Relaxed structures: Li3Ag3Sn2

In Li3Ag3Sn2, one Li atom in 12 (next to 6 Ag, 2 Li and 4 Sn) was replaced by Cd or Au. All runs used one cell of 32 atoms, in which the atoms and the lattice relaxed.

Li3Ag3Sn2 (Pmmm), relaxed in PBEsol (VASP):
{"group": "Pmmm", "cell": {"a": 4.139, "b": 4.239, "c": 7.965}, "sites": [["Ag", "1d", 0.5, 0, 0.5], ["Ag", "1e", 0, 0.5, 0], ["Ag", "1g", 0, 0.5, 0.5], ["Li", "1b", 0.5, 0, 0], ["Li", "2t", 0.5, 0.5, 0.2582], ["Sn", "2q", 0, 0, 0.2501]]}

Cd substituting for Li (next to 6 Ag, 2 Li and 4 Sn) in Li3Ag3Sn2 (Pmmm), 1 in 12, relaxed in PBEsol (VASP):
{"group": "Fmm2", "cell": {"a": 8.492, "b": 16.598, "c": 16.051}, "sites": [["Ag", "8b", 0.25, 0.25, 0.1225], ["Ag", "8c", 0, 0.1241, 0.6236], ["Ag", "8c", 0, 0.1242, 0.8761], ["Ag", "8c", 0, 0.1257, 0.1244], ["Ag", "8c", 0, 0.127, 0.3766], ["Ag", "8d", 0.2481, 0, 0.6247], ["Cd", "4a", 0, 0, 0.2532], ["Li", "4a", 0, 0, 0.004], ["Li", "4a", 0, 0, 0.5029], ["Li", "4a", 0, 0, 0.7457], ["Li", "8b", 0.25, 0.25, 0.3765], ["Li", "8c", 0, 0.2477, 0.2456], ["Li", "8c", 0, 0.2497, 0.5037], ["Li", "8d", 0.2485, 0, 0.8743], ["Sn", "16e", 0.2435, 0.1285, 0.7496], ["Sn", "16e", 0.2491, 0.1249, 0]]}

Au substituting for Li (next to 6 Ag, 2 Li and 4 Sn) in Li3Ag3Sn2 (Pmmm), 1 in 12, relaxed in PBEsol (VASP):
{"group": "Fmm2", "cell": {"a": 8.393, "b": 16.537, "c": 16.131}, "sites": [["Ag", "8b", 0.25, 0.25, 0.3758], ["Ag", "8c", 0, 0.1213, 0.6263], ["Ag", "8c", 0, 0.1238, 0.8748], ["Ag", "8c", 0, 0.1256, 0.3763], ["Ag", "8c", 0, 0.1289, 0.1217], ["Ag", "8d", 0.2495, 0, 0.8769], ["Au", "4a", 0, 0, 0.2439], ["Li", "4a", 0, 0, 0.4983], ["Li", "4a", 0, 0, 0.7543], ["Li", "4a", 0, 0, 0.9947], ["Li", "8b", 0.25, 0.25, 0.125], ["Li", "8c", 0, 0.249, 0.7542], ["Li", "8c", 0, 0.25, 0.496], ["Li", "8d", 0.2396, 0, 0.1264], ["Sn", "16e", 0.2474, 0.125, 0.2502], ["Sn", "16e", 0.2485, 0.1254, 0.5002]]}
